Relaxed structures from a DFT study of B on O's site in TiO2 (P42/mnm)

They can include metastable forms and reference structures, such as a clean host or a free molecule. Learned potentials proposed many of the starting structures, and made any amorphous part.

A periodic cell (BO51Ti26, charge +5), relaxed in r2SCAN:
78
Lattice="9.1927 0 -2.9531 0 4.5963 -8.8593 4.5963 9.1927 0" pbc="T T T"
O 8.331 5.505 -10.382
Ti 6.894 6.772 -10.334
O 10.035 8.17 -10.314
O 8.335 10.07 -10.327
O 10.072 12.838 -10.336
Ti 11.421 11.409 -10.211
Ti 9.288 4.605 -8.902
O 7.697 7.819 -8.894
O 6.033 10.547 -8.883
O 12.373 12.349 -8.87
O 7.815 12.374 -8.878
Ti 4.684 4.522 -8.825
O 5.999 5.948 -8.843
O 10.626 5.978 -8.837
Ti 9.151 9.099 -8.837
Ti 4.656 9.266 -8.839
O 10.598 10.519 -8.801
O 3.13 7.847 -8.72
O 0.918 3.741 -7.477
O 3.654 5.5 -7.419
O 8.29 5.499 -7.439
Ti 6.817 6.965 -7.387
O 10.047 8.242 -7.354
O 5.466 8.292 -7.357
O 3.704 10.103 -7.382
O 8.294 10.082 -7.371
Ti 11.542 11.449 -7.351
Ti 6.992 11.479 -7.432
O 5.489 3.682 -7.349
Ti 11.421 6.893 -7.269
O 12.948 10.087 -7.32
Ti 2.424 7.025 -7.166
Ti 9.058 4.65 -6.041
O 3.165 3.214 -5.915
O 7.817 3.174 -5.88
Ti 4.554 4.674 -5.942
O 10.589 5.9 -5.881
O 6.013 5.978 -5.906
O 7.803 7.764 -5.917
Ti 9.197 9.228 -5.879
Ti 4.634 9.321 -5.905
O 5.989 10.627 -5.949
O 10.623 10.55 -5.867
O 3.194 7.858 -5.808
B 9.686 2.053 -4.841
Ti 2.305 2.319 -4.503
Ti 7.008 6.827 -4.489
O 5.549 8.276 -4.45
O 8.671 1.208 -4.368
Ti 6.729 2.411 -4.401
O 0.836 3.669 -4.447
O 5.463 3.73 -4.445
O 8.348 5.43 -4.424
O 3.723 5.586 -4.449
Ti 11.37 6.744 -4.357
O 10.047 8.233 -4.432
O 8.256 10.085 -4.399
O 10.095 3.264 -4.33
O 3.173 3.382 -3.181
O 6.042 1.317 -2.995
Ti 4.617 4.764 -2.988
O 7.803 7.775 -2.959
O 12.29 7.77 -2.955
Ti 4.631 8.948 -3.048
Ti 9.217 9.104 -2.981
O 7.658 3.255 -2.897
Ti 9.126 4.523 -2.874
O 10.583 5.866 -2.939
O 6.04 5.98 -2.937
O 3.162 7.793 -2.894
Ti 13.613 8.953 -2.945
O 1.351 1.483 -2.818
Ti 3.068 2.579 -1.554
O 3.711 0.903 -1.466
O 5.097 3.465 -1.496
O 3.69 5.52 -1.457
Ti 6.943 6.922 -1.499
O 5.499 8.282 -1.445

A periodic cell (BO51Ti26, charge +5), relaxed in HSE06:
78
Lattice="9.1927 0 -2.9531 0 4.5963 -8.8593 4.5963 9.1927 0" pbc="T T T"
Ti 13.594 13.746 -11.69
Ti 6.883 7.006 -10.356
O 10.139 12.875 -10.403
O 8.32 5.528 -10.307
O 10.038 8.316 -10.335
O 8.309 10.148 -10.298
Ti 11.529 11.362 -10.281
B 2.363 4.662 -9.503
Ti 4.93 4.484 -8.978
Ti 9.287 4.653 -8.826
O 1.674 5.755 -8.788
O 5.925 6.041 -8.845
O 3.227 7.763 -8.792
O 7.782 7.806 -8.841
Ti 4.68 9.209 -8.798
Ti 9.123 9.22 -8.777
O 10.611 10.602 -8.841
O 6.035 10.667 -8.842
O 12.344 12.404 -8.829
O 7.682 12.808 -8.753
O 5.432 3.756 -7.359
O 8.301 5.502 -7.364
Ti 6.92 6.873 -7.365
O 5.523 8.34 -7.355
O 10.096 8.33 -7.377
O 8.313 10.156 -7.385
Ti 11.561 11.538 -7.387
O 0.827 3.673 -7.326
Ti 2.124 7.123 -7.322
O 3.734 10.088 -7.348
O 12.923 10.105 -7.344
Ti 6.845 11.564 -7.286
Ti 9.272 9.267 -5.951
O 7.784 3.204 -5.88
O 3.197 3.259 -5.89
Ti 9.136 4.576 -5.934
O 1.48 5.986 -5.913
O 5.963 6.015 -5.919
O 10.623 6.02 -5.907
O 3.237 7.759 -5.937
O 7.774 7.803 -5.91
Ti 4.613 9.132 -5.895
O 6.021 10.64 -5.884
O 10.596 10.623 -5.869
Ti 4.772 4.453 -5.671
Ti 6.919 6.992 -4.486
Ti 6.934 2.197 -4.37
Ti 2.28 2.295 -4.419
O 0.898 3.731 -4.402
O 10.082 3.723 -4.371
O 3.749 5.477 -4.412
O 8.279 5.503 -4.433
Ti 2.365 6.89 -4.351
Ti 11.452 6.901 -4.428
O 5.507 8.344 -4.395
O 10.078 8.318 -4.431
O 8.288 10.104 -4.422
O 12.931 10.075 -4.387
O 5.541 3.693 -4.32
Ti 9.136 9.165 -3.074
Ti 9.128 4.718 -2.997
O 7.821 7.754 -2.975
O 12.409 7.769 -2.961
Ti 4.638 9.32 -2.979
O 5.981 1.415 -2.909
O 1.395 1.495 -2.931
O 3.235 3.205 -2.916
O 7.784 3.211 -2.928
O 10.588 6.004 -2.939
O 5.955 6.061 -2.914
O 3.248 7.783 -2.916
Ti 4.524 4.702 -2.833
Ti 2.332 2.547 -1.486
Ti 6.863 6.757 -1.541
O 3.471 0.729 -1.389
O 5.507 3.761 -1.443
O 3.676 5.485 -1.411
O 5.857 8.543 -1.352

A periodic cell (BO51Ti26, charge +4, net moment 1 μB), relaxed in HSE06:
78
Lattice="9.1927 0 -2.9531 0 4.5963 -8.8593 4.5963 9.1927 0" pbc="T T T"
Ti 13.596 13.728 -11.685
Ti 6.881 7 -10.36
O 10.143 12.879 -10.404
O 8.321 5.534 -10.311
O 10.034 8.32 -10.347
O 8.3 10.152 -10.301
Ti 11.533 11.361 -10.286
B 2.369 4.644 -9.478
Ti 4.929 4.482 -8.984
O 10.601 10.606 -8.85
Ti 9.292 4.672 -8.817
O 5.922 6.034 -8.847
O 7.779 7.809 -8.846
Ti 4.62 9.142 -8.793
Ti 9.114 9.224 -8.79
O 6.042 10.675 -8.836
O 12.336 12.409 -8.828
O 1.698 5.73 -8.728
O 3.293 7.773 -8.707
O 7.698 12.798 -8.749
O 5.44 3.759 -7.366
O 8.295 5.513 -7.366
Ti 6.925 6.868 -7.354
O 10.093 8.336 -7.383
O 8.312 10.149 -7.382
Ti 11.559 11.539 -7.394
O 0.816 3.671 -7.314
Ti 2.141 7.13 -7.338
O 5.545 8.353 -7.341
O 3.733 10.1 -7.342
O 12.904 10.1 -7.349
Ti 6.836 11.547 -7.262
Ti 9.271 9.259 -5.956
O 7.784 3.204 -5.892
O 3.208 3.276 -5.907
Ti 9.145 4.572 -5.917
O 1.475 5.997 -5.9
O 5.956 6.013 -5.928
O 10.626 6.021 -5.912
O 3.228 7.777 -5.929
O 7.772 7.8 -5.902
Ti 4.658 9.167 -5.901
O 6.017 10.635 -5.888
O 10.593 10.617 -5.869
Ti 4.766 4.454 -5.68
Ti 11.455 6.891 -4.457
Ti 6.904 6.983 -4.471
O 8.345 0.891 -4.38
Ti 6.931 2.195 -4.373
Ti 2.32 2.337 -4.357
O 0.89 3.737 -4.404
O 10.04 3.749 -4.382
O 3.761 5.501 -4.427
O 8.259 5.517 -4.437
Ti 2.398 6.892 -4.385
O 5.494 8.332 -4.398
O 10.076 8.312 -4.432
O 8.297 10.103 -4.421
O 5.557 3.702 -4.341
Ti 9.121 9.144 -3.079
O 1.366 1.465 -3.008
O 3.257 3.25 -2.995
Ti 9.132 4.725 -3.01
O 7.815 7.763 -2.982
O 12.408 7.772 -2.96
Ti 4.629 9.327 -2.991
O 5.983 1.416 -2.917
O 7.774 3.21 -2.928
O 10.584 6.006 -2.936
O 5.956 6.061 -2.91
O 3.248 7.783 -2.906
Ti 4.498 4.659 -2.837
Ti 2.281 2.467 -1.455
Ti 6.84 6.741 -1.514
O 3.474 0.714 -1.382
O 5.505 3.762 -1.446
O 3.677 5.482 -1.405
O 5.858 8.544 -1.334

A periodic cell (BO51Ti26, charge -3), relaxed in HSE06:
78
Lattice="9.1927 0 -2.9531 0 4.5963 -8.8593 4.5963 9.1927 0" pbc="T T T"
O 8.301 5.503 -10.306
Ti 6.876 6.856 -10.309
O 10.072 8.283 -10.322
O 8.297 10.069 -10.336
Ti 11.431 11.553 -10.341
O 10.042 12.882 -10.335
Ti 4.192 4.783 -8.864
B 1.802 5.576 -8.859
O 5.967 6.021 -8.86
O 7.783 7.772 -8.859
O 3.211 7.855 -8.86
Ti 9.187 9.174 -8.859
O 6.023 10.573 -8.86
O 10.591 10.581 -8.851
O 7.744 12.419 -8.865
O 12.343 12.387 -8.857
Ti 9.266 4.617 -8.818
O 10.605 5.962 -8.794
Ti 4.593 9.141 -8.849
O 5.444 3.696 -7.392
O 8.294 5.48 -7.381
Ti 6.877 6.84 -7.386
Ti 2.293 6.864 -7.436
O 5.486 8.283 -7.373
O 10.082 8.284 -7.39
O 3.716 10.083 -7.371
O 8.307 10.078 -7.389
O 12.911 10.1 -7.373
Ti 6.803 11.471 -7.351
Ti 11.437 11.559 -7.411
O 5.43 12.781 -7.32
O 3.836 5.634 -7.197
O 3.195 3.203 -5.928
O 7.775 3.202 -5.927
Ti 4.658 4.52 -5.93
Ti 9.226 4.586 -5.869
O 6.067 5.976 -5.883
O 10.607 5.966 -5.887
O 7.795 7.787 -5.92
Ti 4.543 9.222 -5.917
Ti 9.211 9.214 -5.936
O 6.029 10.566 -5.897
O 10.605 10.594 -5.909
O 3.224 7.838 -5.793
O 10.102 8.274 -4.467
O 8.328 10.08 -4.461
O 12.931 10.114 -4.457
Ti 2.385 2.278 -4.398
Ti 6.926 2.301 -4.421
O 0.881 3.679 -4.424
O 5.536 3.696 -4.413
O 10.064 3.673 -4.436
O 3.744 5.507 -4.411
O 8.322 5.491 -4.425
Ti 2.371 6.905 -4.446
Ti 6.912 6.938 -4.447
Ti 11.512 6.873 -4.442
O 5.515 8.287 -4.42
O 3.237 3.241 -3.065
O 1.425 1.372 -3.011
O 6.075 1.36 -2.988
O 7.797 3.184 -2.951
Ti 4.584 4.598 -2.967
O 6.04 5.978 -2.977
Ti 4.642 9.232 -2.98
Ti 9.174 0.057 -2.942
Ti 9.184 4.604 -2.925
O 10.585 5.969 -2.945
O 12.343 7.732 -2.941
O 3.178 7.787 -2.934
O 7.801 7.794 -2.949
Ti 9.27 9.118 -2.948
O 3.837 1.03 -1.669
O 5.497 3.686 -1.479
O 3.727 5.491 -1.482
Ti 6.806 6.893 -1.499
O 5.439 8.185 -1.532
Ti 2.303 2.271 -1.421

A periodic cell (BO51Ti26, charge +1), relaxed in HSE06:
78
Lattice="9.1927 0 -2.9531 0 4.5963 -8.8593 4.5963 9.1927 0" pbc="T T T"
Ti 9.186 4.6 -11.798
O 8.268 5.489 -10.334
Ti 6.936 6.872 -10.344
O 10.083 8.289 -10.274
O 8.314 10.09 -10.333
Ti 11.454 11.515 -10.281
O 10.086 12.909 -10.325
Ti 4.623 4.685 -8.9
O 5.997 6.003 -8.86
B 1.515 6.12 -8.89
O 7.764 7.807 -8.853
Ti 4.809 9.377 -8.889
O 6.047 10.63 -8.894
O 7.808 12.431 -8.887
O 12.388 12.361 -8.868
Ti 9.207 4.569 -8.817
O 2.469 7.067 -8.842
Ti 9.194 9.22 -8.847
O 10.593 10.595 -8.834
O 10.582 5.957 -8.699
O 0.909 3.69 -7.383
O 5.503 3.725 -7.394
O 8.274 5.484 -7.389
Ti 6.907 6.93 -7.407
O 5.416 8.256 -7.42
O 3.666 10.012 -7.416
O 8.306 10.101 -7.379
O 12.905 10.099 -7.376
Ti 11.501 11.487 -7.362
Ti 6.972 11.608 -7.435
O 3.722 5.52 -7.323
O 10.084 8.292 -7.348
Ti 11.523 6.891 -7.158
Ti 2.355 6.876 -6.979
O 3.21 3.204 -5.966
O 5.991 10.582 -5.994
O 7.785 3.193 -5.908
Ti 4.684 4.594 -5.922
Ti 9.127 4.627 -5.884
O 6.011 6.006 -5.908
O 7.772 7.792 -5.923
Ti 4.584 9.241 -5.942
Ti 9.219 9.194 -5.928
O 10.598 10.606 -5.904
O 10.576 5.985 -5.847
O 3.203 7.84 -5.692
Ti 2.284 2.265 -4.582
O 0.86 3.677 -4.45
O 10.094 3.718 -4.475
Ti 6.869 6.913 -4.482
O 8.298 10.077 -4.456
Ti 6.942 2.263 -4.435
O 5.537 3.733 -4.431
O 3.741 5.518 -4.402
O 8.284 5.474 -4.413
O 5.497 8.296 -4.427
O 10.094 8.294 -4.425
O 12.881 10.091 -4.432
Ti 11.467 6.861 -4.31
O 3.248 3.217 -3.215
O 1.397 1.387 -3.08
O 6.005 1.416 -2.967
Ti 4.648 4.618 -2.995
O 7.809 7.8 -2.986
Ti 4.627 9.194 -2.97
Ti 9.223 9.251 -2.99
O 7.801 3.189 -2.938
Ti 9.192 4.58 -2.903
O 6.014 6.015 -2.937
O 10.563 5.982 -2.913
O 12.374 7.73 -2.922
O 3.22 7.772 -2.849
Ti 2.318 2.436 -1.835
Ti 6.948 7.006 -1.578
O 3.731 0.936 -1.527
O 5.518 8.301 -1.484
O 5.434 3.667 -1.445
O 3.649 5.388 -1.429

A periodic cell (BO51Ti26, charge +3), relaxed in HSE06:
78
Lattice="9.1927 0 -2.9531 0 4.5963 -8.8593 4.5963 9.1927 0" pbc="T T T"
O 8.359 5.546 -10.382
Ti 6.952 6.972 -10.394
O 10.042 8.264 -10.361
O 10.09 12.865 -10.388
O 8.303 10.155 -10.313
Ti 11.515 11.376 -10.297
Ti 5.038 4.56 -8.864
Ti 9.239 4.673 -8.873
B 2.796 4.996 -8.856
O 6.101 6.006 -8.869
O 10.602 6.006 -8.865
O 3.118 7.834 -8.852
O 7.791 7.831 -8.862
Ti 4.626 9.19 -8.851
Ti 9.166 9.214 -8.869
O 6.018 10.611 -8.858
O 10.613 10.576 -8.859
O 12.321 12.413 -8.862
O 7.54 12.712 -8.857
O 3.573 5.438 -7.642
O 8.304 5.501 -7.367
Ti 6.958 6.961 -7.36
O 5.491 8.304 -7.399
O 10.065 8.31 -7.38
O 3.714 10.087 -7.374
O 8.305 10.149 -7.404
O 12.903 10.086 -7.396
Ti 11.588 11.474 -7.393
O 5.419 12.865 -7.351
O 5.494 3.672 -7.335
Ti 11.462 6.913 -7.318
Ti 2.295 7.011 -7.32
Ti 6.821 11.487 -7.349
O 3.156 3.216 -5.914
O 7.784 3.181 -5.899
Ti 9.115 4.544 -5.938
O 5.966 6.034 -5.939
O 10.592 5.992 -5.904
O 3.231 7.757 -5.915
O 7.773 7.806 -5.9
Ti 4.631 9.149 -5.879
Ti 9.205 9.265 -5.947
O 6 10.597 -5.905
O 10.604 10.578 -5.892
Ti 4.556 4.535 -5.832
O 5.458 3.713 -4.468
Ti 11.457 6.834 -4.455
Ti 6.86 6.86 -4.491
O 8.329 0.933 -4.386
Ti 6.852 2.225 -4.409
Ti 2.263 2.289 -4.42
O 0.881 3.702 -4.427
O 10.051 3.665 -4.398
O 3.69 5.487 -4.427
O 8.284 5.501 -4.438
O 5.483 8.307 -4.417
O 10.044 8.3 -4.405
O 8.292 10.096 -4.427
O 7.742 3.238 -2.972
Ti 9.175 4.645 -2.978
O 5.988 6.004 -2.954
O 10.588 5.975 -2.96
O 12.355 7.764 -2.961
Ti 9.146 9.108 -3.036
O 1.409 1.409 -2.94
O 5.976 1.429 -2.925
O 3.221 3.16 -2.945
Ti 4.588 4.634 -2.928
O 3.146 7.803 -2.945
O 7.751 7.811 -2.948
Ti 13.637 9.047 -2.939
Ti 4.62 9.222 -2.919
Ti 2.312 2.422 -1.505
O 5.476 3.716 -1.466
O 3.694 5.493 -1.485
Ti 6.846 6.887 -1.529
O 5.425 8.274 -1.502
O 3.574 0.842 -1.206

A periodic cell (BO51Ti26, charge -2, net moment 1 μB), relaxed in HSE06:
78
Lattice="9.1927 0 -2.9531 0 4.5963 -8.8593 4.5963 9.1927 0" pbc="T T T"
O 8.274 5.483 -10.316
Ti 6.856 6.87 -10.319
O 10.085 8.309 -10.328
O 8.284 10.066 -10.334
Ti 11.417 11.518 -10.317
O 10.057 12.882 -10.332
Ti 4.253 4.754 -8.891
O 5.965 6.032 -8.853
O 7.793 7.771 -8.865
O 3.219 7.853 -8.883
Ti 9.133 9.199 -8.853
O 6.008 10.584 -8.852
O 10.579 10.587 -8.851
O 7.744 12.426 -8.885
O 12.357 12.365 -8.863
Ti 9.297 4.667 -8.817
O 10.588 6.006 -8.803
Ti 4.641 9.158 -8.843
B 1.773 5.56 -8.731
O 0.885 3.67 -7.352
O 5.459 3.702 -7.4
O 8.294 5.474 -7.383
Ti 6.904 6.82 -7.389
Ti 2.342 7.063 -7.392
O 5.494 8.295 -7.375
O 10.085 8.294 -7.389
O 3.701 10.061 -7.368
O 8.301 10.082 -7.391
O 12.913 10.095 -7.374
Ti 11.465 11.568 -7.425
Ti 6.806 11.509 -7.346
O 3.783 5.581 -7.228
Ti 4.642 4.536 -5.956
O 3.205 3.188 -5.92
O 7.783 3.194 -5.927
Ti 9.254 4.518 -5.869
O 6.047 5.985 -5.892
O 10.612 5.954 -5.885
O 7.802 7.78 -5.914
Ti 4.578 9.242 -5.916
Ti 9.251 9.214 -5.946
O 6.011 10.595 -5.917
O 10.598 10.589 -5.902
O 3.255 7.817 -5.784
O 8.344 0.927 -4.45
Ti 11.51 6.836 -4.452
Ti 6.929 6.922 -4.468
O 10.109 8.272 -4.465
O 8.32 10.075 -4.457
Ti 2.422 2.263 -4.381
Ti 6.89 2.326 -4.422
O 0.893 3.687 -4.436
O 5.527 3.69 -4.421
O 10.057 3.654 -4.426
O 3.724 5.495 -4.41
O 8.317 5.481 -4.433
Ti 2.36 6.896 -4.426
O 5.521 8.296 -4.42
O 1.431 1.361 -2.992
O 6.075 1.358 -2.99
O 3.23 3.22 -3.029
Ti 4.572 4.607 -2.973
O 6.031 5.974 -2.979
Ti 9.273 9.093 -2.961
Ti 4.655 9.222 -2.999
Ti 13.632 9.213 -2.962
O 7.787 3.186 -2.946
Ti 9.154 4.625 -2.942
O 10.566 5.975 -2.948
O 12.361 7.709 -2.937
O 3.169 7.783 -2.93
O 7.802 7.785 -2.95
O 3.854 1.007 -1.663
O 5.497 3.686 -1.477
O 3.732 5.491 -1.489
Ti 6.781 6.917 -1.508
O 5.425 8.186 -1.537
Ti 2.317 2.185 -1.39

A periodic cell (BO51Ti26, charge +2, net moment 1 μB), relaxed in HSE06:
78
Lattice="9.1927 0 -2.9531 0 4.5963 -8.8593 4.5963 9.1927 0" pbc="T T T"
O 8.277 5.478 -10.337
Ti 6.926 6.888 -10.343
O 10.109 8.298 -10.273
O 8.311 10.09 -10.335
Ti 11.406 11.495 -10.261
O 10.085 12.913 -10.325
Ti 4.626 4.708 -8.876
B 1.426 6.044 -8.88
O 6.01 6.012 -8.863
O 7.779 7.803 -8.86
Ti 4.818 9.388 -8.872
O 6.053 10.652 -8.888
O 12.385 12.359 -8.871
O 7.812 12.458 -8.896
Ti 9.182 4.555 -8.832
O 2.356 6.949 -8.848
Ti 9.172 9.207 -8.844
O 10.592 10.596 -8.822
O 10.602 5.985 -8.722
Ti 6.998 11.623 -7.457
O 0.907 3.712 -7.391
O 5.504 3.737 -7.392
O 8.284 5.486 -7.391
Ti 6.909 6.937 -7.401
O 5.425 8.261 -7.419
O 10.087 8.295 -7.351
O 3.659 9.995 -7.412
O 8.311 10.111 -7.384
O 12.915 10.106 -7.377
Ti 11.491 11.5 -7.356
O 3.734 5.551 -7.326
Ti 11.513 6.879 -7.147
Ti 2.347 6.952 -6.944
O 3.216 3.221 -5.964
O 6.004 10.601 -6.007
O 7.79 3.19 -5.903
Ti 4.677 4.624 -5.913
Ti 9.126 4.595 -5.898
O 6.024 6.02 -5.907
O 7.782 7.796 -5.921
Ti 9.229 9.194 -5.923
Ti 4.596 9.272 -5.927
O 10.606 10.613 -5.9
O 10.578 5.978 -5.845
O 3.231 7.841 -5.687
Ti 2.287 2.268 -4.62
O 0.87 3.683 -4.455
O 10.11 3.708 -4.475
Ti 6.891 6.925 -4.485
O 8.306 10.088 -4.458
Ti 6.924 2.269 -4.428
O 5.543 3.739 -4.425
O 3.745 5.524 -4.401
O 8.292 5.471 -4.414
O 5.512 8.311 -4.426
O 10.097 8.294 -4.425
O 12.891 10.081 -4.43
Ti 11.448 6.81 -4.312
O 3.247 3.241 -3.193
O 1.415 1.407 -3.072
O 6.014 1.419 -2.964
Ti 4.673 4.644 -2.985
O 7.817 7.811 -2.982
Ti 4.607 9.159 -2.968
Ti 9.235 9.241 -2.993
O 7.814 3.18 -2.938
Ti 9.183 4.564 -2.937
O 6.021 6.03 -2.933
O 10.552 5.971 -2.909
O 12.348 7.695 -2.917
Ti 13.673 9.09 -2.95
O 3.216 7.768 -2.849
Ti 2.359 2.407 -1.889
Ti 6.977 6.987 -1.579
O 3.738 0.961 -1.531
O 5.511 8.314 -1.48
O 5.443 3.673 -1.444
O 3.65 5.383 -1.422

A periodic cell (BO51Ti26, charge +5), relaxed in DD-RSH-CAM:
78
Lattice="9.1927 0 -2.9531 0 4.5963 -8.8593 4.5963 9.1927 0" pbc="T T T"
Ti 13.597 13.736 -11.693
Ti 6.881 6.998 -10.358
O 10.133 12.874 -10.398
O 8.326 5.521 -10.314
O 10.031 8.326 -10.334
O 8.305 10.142 -10.304
Ti 11.531 11.368 -10.282
B 2.367 4.663 -9.495
Ti 4.927 4.488 -8.977
Ti 9.279 4.658 -8.824
O 1.677 5.76 -8.792
O 5.936 6.031 -8.848
O 3.204 7.779 -8.797
O 7.774 7.804 -8.84
Ti 4.672 9.217 -8.8
Ti 9.12 9.22 -8.776
O 10.61 10.605 -8.843
O 6.044 10.671 -8.842
O 12.34 12.399 -8.83
O 7.686 12.819 -8.747
O 5.433 3.765 -7.36
O 8.303 5.502 -7.365
Ti 6.922 6.878 -7.364
O 5.512 8.339 -7.356
O 10.086 8.337 -7.376
O 8.314 10.153 -7.383
Ti 11.557 11.524 -7.387
O 0.829 3.679 -7.323
Ti 2.122 7.135 -7.324
O 3.735 10.086 -7.346
O 12.928 10.104 -7.343
Ti 6.844 11.566 -7.287
O 7.786 3.199 -5.885
O 3.202 3.252 -5.882
Ti 9.132 4.577 -5.933
O 1.472 6.002 -5.919
O 5.966 6.009 -5.913
O 10.631 6.023 -5.908
O 3.225 7.768 -5.941
O 7.764 7.797 -5.909
Ti 4.618 9.136 -5.895
Ti 9.27 9.272 -5.946
O 6.028 10.646 -5.884
O 10.601 10.621 -5.87
Ti 4.772 4.451 -5.673
Ti 6.913 6.984 -4.486
Ti 6.942 2.201 -4.371
Ti 2.288 2.301 -4.417
O 0.897 3.736 -4.404
O 10.079 3.726 -4.377
O 3.755 5.472 -4.409
O 8.284 5.503 -4.434
Ti 2.365 6.882 -4.357
Ti 11.459 6.902 -4.435
O 5.504 8.344 -4.397
O 10.072 8.319 -4.431
O 8.293 10.1 -4.415
O 12.936 10.065 -4.386
O 5.538 3.688 -4.323
Ti 9.139 9.155 -3.069
Ti 9.137 4.721 -2.997
O 7.815 7.753 -2.978
O 12.406 7.766 -2.956
Ti 4.64 9.324 -2.982
O 5.991 1.413 -2.915
O 1.397 1.496 -2.932
O 3.225 3.21 -2.906
O 7.78 3.205 -2.931
O 10.592 6.006 -2.939
O 5.962 6.054 -2.909
O 3.243 7.781 -2.919
Ti 4.535 4.686 -2.837
Ti 2.316 2.54 -1.483
Ti 6.872 6.759 -1.545
O 3.47 0.726 -1.384
O 5.504 3.759 -1.438
O 3.689 5.487 -1.418
O 5.865 8.54 -1.338

A periodic cell (BO51Ti26, charge +3), relaxed in DD-RSH-CAM:
78
Lattice="9.1927 0 -2.9531 0 4.5963 -8.8593 4.5963 9.1927 0" pbc="T T T"
O 8.353 5.532 -10.38
Ti 6.952 6.97 -10.394
O 10.046 8.275 -10.359
O 10.091 12.877 -10.38
O 8.3 10.148 -10.315
Ti 11.512 11.38 -10.298
Ti 5.033 4.58 -8.863
Ti 9.238 4.668 -8.87
B 2.794 4.987 -8.854
O 6.102 6.016 -8.869
O 10.603 6.012 -8.868
O 3.118 7.827 -8.852
O 7.792 7.826 -8.864
Ti 4.627 9.192 -8.851
Ti 9.162 9.216 -8.864
O 6.02 10.616 -8.857
O 10.61 10.58 -8.859
O 12.324 12.401 -8.861
O 7.532 12.71 -8.856
O 3.568 5.433 -7.649
O 8.307 5.497 -7.369
Ti 6.958 6.962 -7.358
O 5.49 8.308 -7.398
O 10.063 8.315 -7.379
O 3.712 10.081 -7.375
O 8.303 10.144 -7.403
O 12.905 10.083 -7.393
Ti 11.582 11.469 -7.392
O 5.417 12.867 -7.352
O 5.498 3.687 -7.341
Ti 11.463 6.909 -7.321
Ti 2.293 7.024 -7.318
Ti 6.818 11.491 -7.345
O 3.16 3.211 -5.913
O 7.785 3.175 -5.9
Ti 9.118 4.548 -5.936
O 5.972 6.035 -5.938
O 10.594 5.993 -5.905
O 3.225 7.759 -5.91
O 7.773 7.804 -5.9
Ti 4.628 9.156 -5.882
Ti 9.205 9.264 -5.946
O 6 10.602 -5.903
O 10.603 10.585 -5.894
Ti 4.566 4.528 -5.831
O 5.458 3.715 -4.463
Ti 11.461 6.831 -4.457
Ti 6.863 6.868 -4.488
O 8.323 0.917 -4.39
Ti 6.863 2.229 -4.413
Ti 2.265 2.288 -4.42
O 0.878 3.706 -4.427
O 10.054 3.674 -4.399
O 3.696 5.481 -4.431
O 8.284 5.496 -4.439
O 5.482 8.31 -4.42
O 10.046 8.303 -4.409
O 8.296 10.091 -4.423
O 7.75 3.228 -2.973
Ti 9.173 4.649 -2.976
O 5.988 6.01 -2.955
O 10.586 5.981 -2.959
O 12.351 7.753 -2.96
Ti 9.156 9.103 -3.038
O 1.411 1.414 -2.939
O 5.981 1.43 -2.928
O 3.216 3.162 -2.948
Ti 4.59 4.635 -2.929
O 3.148 7.793 -2.945
O 7.754 7.805 -2.948
Ti 13.629 9.041 -2.941
Ti 4.619 9.218 -2.925
Ti 2.308 2.431 -1.51
O 5.477 3.72 -1.467
O 3.696 5.487 -1.484
Ti 6.84 6.889 -1.529
O 5.422 8.274 -1.502
O 3.568 0.838 -1.197

A periodic cell (BO51Ti26, charge +2, net moment 1 μB), relaxed in DD-RSH-CAM:
78
Lattice="9.1927 0 -2.9531 0 4.5963 -8.8593 4.5963 9.1927 0" pbc="T T T"
O 8.273 5.468 -10.336
Ti 6.924 6.886 -10.34
O 10.108 8.3 -10.27
O 8.316 10.087 -10.338
Ti 11.408 11.488 -10.263
O 10.083 12.914 -10.323
Ti 4.631 4.698 -8.873
B 1.416 6.035 -8.881
O 6.007 6.02 -8.862
O 2.341 6.934 -8.85
O 7.781 7.797 -8.86
Ti 4.83 9.403 -8.868
O 6.067 10.663 -8.888
O 12.38 12.356 -8.868
O 7.807 12.46 -8.894
Ti 9.175 4.556 -8.835
Ti 9.176 9.204 -8.843
O 10.594 10.597 -8.824
O 10.603 5.989 -8.721
O 0.896 3.706 -7.39
O 5.501 3.742 -7.391
O 8.285 5.481 -7.389
Ti 6.911 6.931 -7.399
O 5.436 8.276 -7.42
O 3.677 10.003 -7.41
O 8.314 10.109 -7.386
O 12.915 10.101 -7.379
Ti 11.492 11.498 -7.358
Ti 6.996 11.62 -7.449
O 3.736 5.551 -7.323
O 10.085 8.3 -7.349
Ti 11.512 6.883 -7.158
Ti 2.343 6.946 -6.954
O 3.213 3.223 -5.964
O 6.011 10.606 -6
O 7.79 3.186 -5.903
Ti 4.676 4.63 -5.912
Ti 9.133 4.589 -5.901
O 6.025 6.024 -5.907
O 7.781 7.795 -5.921
Ti 9.225 9.198 -5.919
Ti 4.606 9.265 -5.919
O 10.608 10.616 -5.901
O 10.586 5.981 -5.845
O 3.227 7.836 -5.7
Ti 2.292 2.278 -4.614
O 0.868 3.686 -4.458
O 10.11 3.708 -4.481
Ti 6.895 6.925 -4.481
O 8.312 10.091 -4.457
Ti 6.921 2.272 -4.429
O 5.539 3.743 -4.425
O 3.749 5.524 -4.399
O 8.298 5.468 -4.417
O 5.508 8.311 -4.427
O 10.093 8.297 -4.423
O 12.885 10.071 -4.433
Ti 11.442 6.812 -4.323
O 3.243 3.24 -3.179
O 1.416 1.407 -3.08
O 6.016 1.424 -2.962
Ti 4.673 4.645 -2.984
O 7.813 7.812 -2.982
Ti 13.659 9.075 -2.951
Ti 4.601 9.161 -2.967
Ti 9.234 9.241 -2.988
O 7.815 3.174 -2.938
Ti 9.181 4.57 -2.939
O 6.029 6.031 -2.937
O 10.56 5.968 -2.911
O 12.336 7.695 -2.917
O 3.209 7.766 -2.852
Ti 2.353 2.395 -1.886
Ti 6.976 6.989 -1.575
O 3.741 0.959 -1.533
O 5.5 8.306 -1.484
O 5.451 3.69 -1.441
O 3.669 5.397 -1.42
